Crystal record: BaMg2AuZn (I4mm)

The starting structure is a calculated one from the Open Quantum Materials Database.

r2SCAN: meta-GGA DFT (our DFT code), gave the structure
HSE06: hybrid DFT (our DFT code), at the r2SCAN geometry
PBEsol: plane-wave DFT (our DFT code), relaxed for itself
PET-OMat-S: machine-learned potential, relaxed for itself

Computing times, on virtual CPUs of a shared AMD EPYC server
Method | k-points | One run
r2SCAN (our DFT code) | 9×9×9 | 96 s on 1 CPU
r2SCAN (VASP) | 9×9×9 | not given
PBEsol (our DFT code) | 9×9×9 | 36 s on 1 CPU
MS1 (VASP) | 9×9×9 | not given
HSE06 (our DFT code) | 9×9×9 | 1.7 min on 8 CPUs
PET-OMat-S | n/a | under 1 s on 1 CPU
One run is the wall time to compute the 5-atom cell from scratch, at fixed geometry with those k-points, plus any analysis of its bands, orbitals and charges, which differs between methods.

HSE06 tends to make a metal's bands too wide and its moments too large, so a GGA is often nearer to measurement. The density of states is a broadened average over interpolated bands, and can be 20% or more from the value at the Fermi level itself.

Property | r2SCAN | HSE06 | PBEsol | PET-OMat-S
Formation energy (eV/atom) | −0.396 | n/a | −0.367 | −0.403
Volume per atom (Å³) | 25.52 | n/a | 24.72 | 26.10
Bulk modulus (GPa) | n/a | n/a | 43 | 38
Density of states at E_F (states/eV per atom) | 0.67 | 0.61 | 0.68 | n/a
Highest phonon at Γ (cm⁻¹) | n/a | n/a | 237 | 215

It has no band gap in r2SCAN. It has none in HSE06 either. r2SCAN+D4 in our DFT code has no result, as its dispersion term jumps near this geometry.

At 0 K, PBEsol finds no imaginary vibration at the zone centre.

The crystal is tetragonal (I4mm). Its primitive cell in JSON:
{"lattice_angstrom": [[-4.5574, 0.0, 0.0], [0.0, 4.5574, 0.0], [2.2787, -2.2787, -6.1427]], "species": ["Mg", "Mg", "Zn", "Ba", "Au"], "fractional": [[0.752, 0.252, 0.504], [0.252, 0.752, 0.504], [0.6098, 0.6098, 0.2196], [0.0001, 0.0001, 0.0001], [0.3852, 0.3852, 0.7703]]}